Relaxed structures: TaV4Mo

One point defect at a time was put into TaV4Mo: Mo vacancy; Ta vacancy; V-on-Ta antisite. The perfect cell has 24 atoms. Its lattice was held, and the atoms relaxed.

A neutral Mo vacancy in TaV4Mo (F-43m), 24-atom cell, relaxed in PBEsol (VASP):
{"group": "P-43m", "cell": {"a": 6.994}, "sites": [["Mo", "3c", 0, 0.5, 0.5], ["Ta", "4e", 0.2578, 0.2578, 0.2578], ["V", "4e", 0.373, 0.373, 0.627], ["V", "12i", 0.1233, 0.1233, 0.6255]]}

A neutral Ta vacancy in TaV4Mo (F-43m), 24-atom cell, relaxed in PBEsol (VASP):
{"group": "P-43m", "cell": {"a": 6.994}, "sites": [["Mo", "4e", 0.259, 0.259, 0.741], ["Ta", "3c", 0, 0.5, 0.5], ["V", "4e", 0.3722, 0.3722, 0.3722], ["V", "12i", 0.121, 0.121, 0.3707]]}
